Relaxed structures from a DFT study of N on F's site in AlF3 (R-3c)

They can include metastable forms and reference structures, such as a clean host or a free molecule. Learned potentials proposed many of the starting structures, and made any amorphous part.

A periodic cell (Al16F47N, charge +3, net moment 1 μB), relaxed in DD-RSH-CAM:
64
Lattice="-4.884 -8.4593 0 -9.768 0 0 -4.884 -2.8198 -8.323" pbc="T T T"
Al -14.617 -11.13 -8.254
Al -7.33 -7.036 -8.293
Al -12.113 -7.128 -8.247
Al -5.032 -2.841 -8.25
F -11.71 -5.594 -7.474
F -13.661 -3.949 -7.469
F -11.27 -3.075 -7.471
F -14.333 -9.756 -7.263
F -11.066 -8.059 -7.254
F -6.362 -3.28 -7.263
F -9.405 -9.983 -7.229
F -15.953 -7.902 -7.248
F -8.645 -7.597 -7.242
F -13.508 -7.355 -7.222
F -7.151 -5.616 -7.246
F -8.847 -3.766 -7.222
Al -9.717 -8.514 -6.201
Al -14.629 -8.372 -6.202
Al -7.408 -4.232 -6.2
F -15.769 -9.363 -5.162
F -10.832 -9.428 -5.202
F -13.283 -8.877 -5.199
F -13.001 -5.142 -5.161
F -5.986 -4.722 -5.163
F -11.079 -4.457 -5.228
F -7.647 -2.814 -5.194
F -8.389 -9.047 -5.131
F -14.87 -6.982 -5.115
F -9.984 -7.05 -5.146
F -8.502 -5.132 -5.12
N -12.293 -4.042 -5.014
Al -12.213 -9.856 -4.195
Al -7.273 -9.665 -3.982
Al -9.643 -5.76 -3.99
Al -5.052 -5.666 -4.001
F -11.906 -8.425 -3.154
F -11.171 -6.021 -3.204
F -4.537 -4.214 -3.194
F -11.167 -2.412 -3.224
F -8.723 -1.845 -3.153
F -6.241 -2.367 -3.145
F -6.893 -8.368 -2.969
F -8.701 -6.733 -2.968
F -13.63 -6.578 -3.007
F -6.375 -5.989 -2.979
F -9.46 -4.264 -3.009
F -3.77 -1.818 -3.02
Al -12.144 -7.025 -2.117
Al -4.91 -2.869 -2.111
Al -9.815 -2.751 -2.117
Al -7.323 -7.021 -1.904
F -10.694 -7.439 -1.159
F -5.997 -3.91 -1.151
F -10.183 -1.286 -1.158
F -12.988 -8.381 -0.976
F -12.431 -5.689 -1.004
F -10.83 -3.668 -1.009
F -3.609 -3.285 -1.001
F -8.228 -2.803 -0.975
F -5.647 -1.452 -0.973
F -8.327 -8.108 -0.939
F -5.888 -7.357 -0.94
F -7.76 -5.617 -0.938
Al -7.326 -1.39 -0.085
